Relaxed structures: Fe3Ir13

One point defect at a time was put into Fe3Ir13: Ir vacancy (site 2 of 7); Fe-on-Ir antisite (site 3 of 7). The perfect cell has 32 atoms. Its lattice was held, and the atoms relaxed.

A neutral Ir vacancy (site 2 of 7) in Fe3Ir13 (Amm2), 32-atom cell, spin-polarized, relaxed in r2SCAN:
{"group": "Pmm2", "cell": {"a": 7.597, "b": 7.623, "c": 7.695}, "sites": [["Fe", "1a", 0, 0, 0.0025], ["Fe", "1c", 0.5, 0, 0.5028], ["Fe", "2g", 0, 0.2572, 0.7501], ["Fe", "2h", 0.5, 0.252, 0.2484], ["Ir", "1a", 0, 0, 0.4957], ["Ir", "1b", 0, 0.5, 0.498], ["Ir", "1c", 0.5, 0, 0.9969], ["Ir", "1d", 0.5, 0.5, 0.4969], ["Ir", "1d", 0.5, 0.5, 0.9992], ["Ir", "2e", 0.2418, 0, 0.7508], ["Ir", "2e", 0.253, 0, 0.2491], ["Ir", "2f", 0.2471, 0.5, 0.2454], ["Ir", "2f", 0.2498, 0.5, 0.7494], ["Ir", "2g", 0, 0.2501, 0.2457], ["Ir", "2h", 0.5, 0.2473, 0.747], ["Ir", "4i", 0.249, 0.2514, 0.9977], ["Ir", "4i", 0.2518, 0.248, 0.4966]]}

A neutral Ir vacancy (site 2 of 7) in Fe3Ir13 (Amm2), 32-atom cell, spin-polarized, relaxed in PBEsol:
{"group": "Pmm2", "cell": {"a": 7.551, "b": 7.564, "c": 7.587}, "sites": [["Fe", "1a", 0, 0, 0.0004], ["Fe", "1c", 0.5, 0, 0.501], ["Fe", "2g", 0, 0.2522, 0.7474], ["Fe", "2h", 0.5, 0.2509, 0.2481], ["Ir", "1a", 0, 0, 0.5001], ["Ir", "1b", 0, 0.5, 0.5], ["Ir", "1c", 0.5, 0, 0.0006], ["Ir", "1d", 0.5, 0.5, 0.4951], ["Ir", "1d", 0.5, 0.5, 0.9999], ["Ir", "2e", 0.243, 0, 0.7497], ["Ir", "2e", 0.255, 0, 0.2493], ["Ir", "2f", 0.2443, 0.5, 0.7511], ["Ir", "2f", 0.2506, 0.5, 0.246], ["Ir", "2g", 0, 0.2502, 0.245], ["Ir", "2h", 0.5, 0.247, 0.7465], ["Ir", "4i", 0.2467, 0.2504, 0.9975], ["Ir", "4i", 0.2523, 0.2477, 0.497]]}

A neutral Fe-on-Ir antisite (site 3 of 7) in Fe3Ir13 (Amm2), 32-atom cell, spin-polarized, relaxed in r2SCAN:
32
Lattice="0 -7.597 0 7.6233 0 0 0 0 7.6953" pbc="T T T"
Fe 0 0 0
Ir 0 -5.673 1.923
Ir 3.812 -5.693 1.906
Fe 1.919 -3.799 1.895
Fe 5.705 -3.799 1.895
Ir 0 -1.924 1.923
Ir 3.812 -1.904 1.906
Ir 1.901 0 1.911
Ir 5.722 0 1.911
Ir 1.907 -5.694 3.829
Ir 5.716 -5.694 3.829
Ir 3.812 -3.799 3.839
Ir 1.907 -1.903 3.829
Ir 5.716 -1.903 3.829
Ir 0 0 3.824
Fe 3.812 0 3.821
Fe 0 -3.799 3.86
Ir 3.812 -5.712 5.744
Ir 1.892 -3.799 5.744
Ir 5.731 -3.799 5.744
Ir 3.812 -1.885 5.744
Ir 0 -5.724 5.772
Ir 0 -1.873 5.772
Fe 1.902 0 5.761
Fe 5.721 0 5.761
Ir 1.898 -5.709 7.677
Ir 5.725 -5.709 7.677
Ir 0 -3.799 7.672
Ir 3.812 -3.799 7.69
Ir 1.898 -1.888 7.677
Ir 5.725 -1.888 7.677
Ir 3.812 0 7.689

A neutral Fe-on-Ir antisite (site 3 of 7) in Fe3Ir13 (Amm2), 32-atom cell, spin-polarized, relaxed in PBEsol:
32
Lattice="0 -7.5507 0 7.5638 0 0 0 0 7.5867" pbc="T T T"
Ir 0 -3.775 0.006
Ir 3.782 -3.775 0.002
Ir 3.782 -5.652 1.889
Ir 0 -5.625 1.896
Fe 1.896 -3.775 1.879
Fe 5.667 -3.775 1.879
Ir 0 -1.926 1.896
Ir 3.782 -1.898 1.889
Ir 1.886 0 1.885
Ir 5.678 0 1.885
Ir 1.889 -5.662 3.777
Ir 5.675 -5.662 3.777
Fe 0 -3.775 3.783
Ir 3.782 -3.775 3.76
Ir 1.889 -1.888 3.777
Ir 5.675 -1.888 3.777
Ir 0 0 3.794
Fe 3.782 0 3.789
Ir 0 -5.701 5.685
Ir 3.782 -5.703 5.657
Ir 1.874 -3.775 5.662
Ir 5.689 -3.775 5.662
Ir 0 -1.85 5.685
Ir 3.782 -1.848 5.657
Fe 1.893 0 5.674
Fe 5.671 0 5.674
Ir 1.878 -5.68 7.569
Ir 5.686 -5.68 7.569
Ir 1.878 -1.87 7.569
Ir 5.686 -1.87 7.569
Fe 0 0 7.559
Ir 3.782 0 7.554
